Computed properties of AuCuSn2 (R3)

The starting structure is that of SnCu (P6_3/mmc), with 1/2 of the Cu replaced by Au in one ordered arrangement.

r2SCAN: meta-GGA DFT (VASP), gave the structure
PBE: plane-wave DFT (VASP), relaxed for itself
PET-OMAD-S: machine-learned potential, relaxed for itself

Computing times, on virtual CPUs of a shared server
Method | k-points | One run
r2SCAN (VASP) | 5×5×5 | not given
r2SCAN (GPAW) | 5×5×5 | 3.5 min on 8 CPUs
PBE (VASP) | 5×5×5 | not given
LAK (VASP) | 5×5×5 | not given
PET-OMAD-S | n/a | under 1 s on 1 CPU
One run is the wall time to compute the 12-atom cell from scratch, at fixed geometry with those k-points, plus any analysis of its bands, orbitals and charges, which differs between methods.

The density of states is a broadened average over interpolated bands, and can be 20% or more from the value at the Fermi level itself.

data_AuCuSn2
_symmetry_space_group_name_H-M 'R3'
_symmetry_Int_Tables_number 146
_cell_length_a 7.402
_cell_length_b 7.402
_cell_length_c 15.834
_cell_angle_alpha 90
_cell_angle_beta 90
_cell_angle_gamma 120
loop_
_atom_site_label
_atom_site_fract_x
_atom_site_fract_y
_atom_site_fract_z
Cu1 0 0 0.1652
Cu2 0 0 0.6714
Cu3 0 0 0.83
Sn1 0.3419 0.3271 0.086
Sn2 0.334 0.0047 0.2466
Au1 0 0 0.9996
Au2 0 0 0.3303
Au3 0 0 0.5059

Property | Method and value
Formation energy (eV/atom) | r2SCAN gives −0.061, PBE gives −0.102, PET-OMAD-S gives −0.132
Volume per atom (Å³) | r2SCAN gives 20.87, PBE gives 21.64, PET-OMAD-S gives 20.44
Bulk modulus (GPa) | PET-OMAD-S gives 85
Density of states within 0.4 eV of E_F (states/eV per atom) | r2SCAN gives 0.33, PBE gives 0.37

It has no band gap in r2SCAN.

A sample of this composition has been made, with a cell that fits P-3m1 (Lange et al., 2006).

At 0 K, PET-OMAD-S finds no imaginary vibration at the zone centre.